Relaxed structures: Pb3O4

In Pb3O4, one Pb atom in 12 (site 1 of 2) was replaced by Li, Mg or Ni. All runs used one cell of 28 atoms, in which the atoms and the lattice relaxed.

Pb3O4 (Pbam), relaxed in HSEsol:
{"group": "Pbam", "cell": {"a": 6.899, "b": 9.822, "c": 3.402}, "sites": [["O", "4g", 0.1501, 0.1894, 0], ["O", "4h", 0.1532, 0.9072, 0.5], ["Pb", "2a", 0, 0, 0], ["Pb", "4h", 0.012, 0.3104, 0.5]]}

Li substituting for Pb (site 1 of 2) in Pb3O4 (Pbam), 1 in 12, relaxed in r2SCAN:
{"group": "C2/m", "cell": {"a": 12.96, "b": 6.895, "c": 10.08, "beta": 90.86}, "sites": [["Li", "2a", 0, 0, 0], ["O", "4i", 0.0827, 0.5, 0.8049], ["O", "4i", 0.0849, 0, 0.8012], ["O", "4i", 0.175, 0, 0.3017], ["O", "4i", 0.177, 0.5, 0.3073], ["O", "8j", 0.0866, 0.2627, 0.0905], ["O", "8j", 0.1637, 0.252, 0.5817], ["Pb", "2b", 0, 0.5, 0], ["Pb", "4i", 0.2489, 0, 0.4989], ["Pb", "8j", 0.0072, 0.2435, 0.2947], ["Pb", "8j", 0.2432, 0.2452, 0.8134]]}

Li substituting for Pb (site 1 of 2) in Pb3O4 (Pbam), 1 in 12, relaxed in PBEsol:
{"group": "C2/m", "cell": {"a": 12.474, "b": 6.985, "c": 9.827, "beta": 93.11}, "sites": [["Li", "2a", 0, 0, 0], ["O", "4i", 0.0699, 0, 0.1926], ["O", "4i", 0.0724, 0.5, 0.2057], ["O", "4i", 0.1809, 0.5, 0.6958], ["O", "4i", 0.185, 0, 0.7043], ["O", "8j", 0.1078, 0.2696, 0.9347], ["O", "8j", 0.1494, 0.2473, 0.428], ["Pb", "2b", 0, 0.5, 0], ["Pb", "4i", 0.2483, 0.5, 0.4972], ["Pb", "8j", 0.0324, 0.2415, 0.7034], ["Pb", "8j", 0.2118, 0.2406, 0.1736]]}

Mg substituting for Pb (site 1 of 2) in Pb3O4 (Pbam), 1 in 12, relaxed in r2SCAN:
{"group": "C2/m", "cell": {"a": 13.488, "b": 6.858, "c": 9.876, "beta": 91.11}, "sites": [["Mg", "2a", 0, 0, 0], ["O", "4i", 0.079, 0, 0.8133], ["O", "4i", 0.0822, 0.5, 0.8079], ["O", "4i", 0.1724, 0, 0.3042], ["O", "4i", 0.1726, 0.5, 0.3056], ["O", "8j", 0.0776, 0.2502, 0.0928], ["O", "8j", 0.1709, 0.2499, 0.5897], ["Pb", "2b", 0, 0.5, 0], ["Pb", "4i", 0.2498, 0.5, 0.5004], ["Pb", "8j", 0.0047, 0.244, 0.6989], ["Pb", "8j", 0.2426, 0.2516, 0.1833]]}

Mg substituting for Pb (site 1 of 2) in Pb3O4 (Pbam), 1 in 12, relaxed in PBEsol:
{"group": "C2/m", "cell": {"a": 13.018, "b": 6.837, "c": 9.947, "beta": 90.79}, "sites": [["Mg", "2a", 0, 0, 0], ["O", "4i", 0.0794, 0, 0.8121], ["O", "4i", 0.0818, 0.5, 0.8049], ["O", "4i", 0.1736, 0.5, 0.3042], ["O", "4i", 0.1743, 0, 0.3018], ["O", "8j", 0.0839, 0.25, 0.087], ["O", "8j", 0.1646, 0.2495, 0.586], ["Pb", "2b", 0, 0.5, 0], ["Pb", "4i", 0.2495, 0.5, 0.5007], ["Pb", "8j", 0.0105, 0.2439, 0.3], ["Pb", "8j", 0.2401, 0.2468, 0.8156]]}

Ni substituting for Pb (site 1 of 2) in Pb3O4 (Pbam), 1 in 12, relaxed in r2SCAN:
{"group": "C2/m", "cell": {"a": 13.827, "b": 6.72, "c": 9.776, "beta": 91.43}, "sites": [["Ni", "2a", 0, 0, 0], ["O", "4i", 0.0735, 0, 0.8375], ["O", "4i", 0.0762, 0.5, 0.8128], ["O", "4i", 0.1665, 0.5, 0.3011], ["O", "4i", 0.1751, 0, 0.3082], ["O", "8j", 0.0731, 0.219, 0.0833], ["O", "8j", 0.173, 0.2438, 0.5955], ["Pb", "2b", 0, 0.5, 0], ["Pb", "4i", 0.2452, 0.5, 0.499], ["Pb", "8j", 0.0033, 0.2391, 0.6972], ["Pb", "8j", 0.2421, 0.2483, 0.1818]]}

Ni substituting for Pb (site 1 of 2) in Pb3O4 (Pbam), 1 in 12, relaxed in PBEsol:
{"group": "C2/m", "cell": {"a": 13.425, "b": 6.707, "c": 9.752, "beta": 90.71}, "sites": [["Ni", "2a", 0, 0, 0], ["O", "4i", 0.0724, 0, 0.8336], ["O", "4i", 0.077, 0.5, 0.8072], ["O", "4i", 0.1686, 0.5, 0.2989], ["O", "4i", 0.1786, 0, 0.3046], ["O", "8j", 0.0773, 0.218, 0.0788], ["O", "8j", 0.1673, 0.2424, 0.5928], ["Pb", "2b", 0, 0.5, 0], ["Pb", "4i", 0.2446, 0.5, 0.4996], ["Pb", "8j", 0.0088, 0.2392, 0.3042], ["Pb", "8j", 0.2425, 0.2502, 0.8195]]}

Ni substituting for Pb (site 1 of 2) in Pb3O4 (Pbam), 1 in 12, relaxed in HSEsol:
{"group": "C2/m", "cell": {"a": 13.743, "b": 6.624, "c": 9.655, "beta": 91.61}, "sites": [["Ni", "2a", 0, 0, 0], ["O", "4i", 0.0737, 0, 0.8392], ["O", "4i", 0.0759, 0.5, 0.815], ["O", "4i", 0.1657, 0.5, 0.3025], ["O", "4i", 0.1738, 0, 0.3094], ["O", "8j", 0.0714, 0.2191, 0.0841], ["O", "8j", 0.1745, 0.2445, 0.596], ["Pb", "2b", 0, 0.5, 0], ["Pb", "4i", 0.2454, 0.5, 0.4989], ["Pb", "8j", 0.0061, 0.2388, 0.697], ["Pb", "8j", 0.2383, 0.2479, 0.1813]]}
